Relaxed structures: In2Al5P3Sb4

In In2Al5P3Sb4, every Sb atom was replaced by As or Bi. Each began in the structure of In2Al5P3Sb4, and the atoms and the lattice relaxed within its symmetry.

In2Al5P3Sb4 (R3m), relaxed in PBEsol (VASP):
{"group": "R3m", "cell": {"a": 4.221, "c": 72.768}, "sites": [["Al", "3a", 0, 0, 0.0021], ["Al", "3a", 0, 0, 0.1443], ["Al", "3a", 0, 0, 0.2854], ["Al", "3a", 0, 0, 0.5689], ["Al", "3a", 0, 0, 0.8523], ["In", "3a", 0, 0, 0.434], ["In", "3a", 0, 0, 0.7122], ["P", "3a", 0, 0, 0.1118], ["P", "3a", 0, 0, 0.6772], ["P", "3a", 0, 0, 0.8197], ["Sb", "3a", 0, 0, 0.2489], ["Sb", "3a", 0, 0, 0.3955], ["Sb", "3a", 0, 0, 0.5324], ["Sb", "3a", 0, 0, 0.9654]]}

In2Al5P3As4 (R3m), relaxed in r2SCAN (VASP):
{"group": "R3m", "cell": {"a": 4.035, "c": 69.395}, "sites": [["Al", "3a", 0, 0, 0.0018], ["Al", "3a", 0, 0, 0.1431], ["Al", "3a", 0, 0, 0.4293], ["Al", "3a", 0, 0, 0.7156], ["Al", "3a", 0, 0, 0.8543], ["As", "3a", 0, 0, 0.0372], ["As", "3a", 0, 0, 0.4647], ["As", "3a", 0, 0, 0.6061], ["As", "3a", 0, 0, 0.751], ["In", "3a", 0, 0, 0.288], ["In", "3a", 0, 0, 0.5684], ["P", "3a", 0, 0, 0.1773], ["P", "3a", 0, 0, 0.3249], ["P", "3a", 0, 0, 0.8883]]}

In2Al5P3Bi4 (R3m), relaxed in PBEsol (VASP):
{"group": "R3m", "cell": {"a": 4.285, "c": 74.221}, "sites": [["Al", "3a", 0, 0, 0.003], ["Al", "3a", 0, 0, 0.1442], ["Al", "3a", 0, 0, 0.2855], ["Al", "3a", 0, 0, 0.5682], ["Al", "3a", 0, 0, 0.8508], ["Bi", "3a", 0, 0, 0.2487], ["Bi", "3a", 0, 0, 0.3963], ["Bi", "3a", 0, 0, 0.5315], ["Bi", "3a", 0, 0, 0.966], ["In", "3a", 0, 0, 0.4354], ["In", "3a", 0, 0, 0.7119], ["P", "3a", 0, 0, 0.1122], ["P", "3a", 0, 0, 0.6776], ["P", "3a", 0, 0, 0.8188]]}

In2Al5P3Bi4 (R3m), held on the lattice of In2Al5P3Sb4, relaxed in r2SCAN (VASP):
{"group": "R3m", "cell": {"a": 4.233, "c": 72.968}, "sites": [["Al", "3a", 0, 0, 0.1489], ["Al", "3a", 0, 0, 0.4317], ["Al", "3a", 0, 0, 0.7145], ["Al", "3a", 0, 0, 0.8557], ["Al", "3a", 0, 0, 0.9972], ["Bi", "3a", 0, 0, 0.0341], ["Bi", "3a", 0, 0, 0.4684], ["Bi", "3a", 0, 0, 0.6037], ["Bi", "3a", 0, 0, 0.7513], ["In", "3a", 0, 0, 0.2882], ["In", "3a", 0, 0, 0.5647], ["P", "3a", 0, 0, 0.181], ["P", "3a", 0, 0, 0.3227], ["P", "3a", 0, 0, 0.8878]]}

In2Al5P3Bi4 (R3m), held on the lattice of In2Al5P3Sb4, relaxed in PBEsol (VASP):
{"group": "R3m", "cell": {"a": 4.221, "c": 72.768}, "sites": [["Al", "3a", 0, 0, 0.1492], ["Al", "3a", 0, 0, 0.4318], ["Al", "3a", 0, 0, 0.7144], ["Al", "3a", 0, 0, 0.8557], ["Al", "3a", 0, 0, 0.9969], ["Bi", "3a", 0, 0, 0.0338], ["Bi", "3a", 0, 0, 0.4685], ["Bi", "3a", 0, 0, 0.6036], ["Bi", "3a", 0, 0, 0.7512], ["In", "3a", 0, 0, 0.2883], ["In", "3a", 0, 0, 0.5646], ["P", "3a", 0, 0, 0.1814], ["P", "3a", 0, 0, 0.3227], ["P", "3a", 0, 0, 0.8879]]}
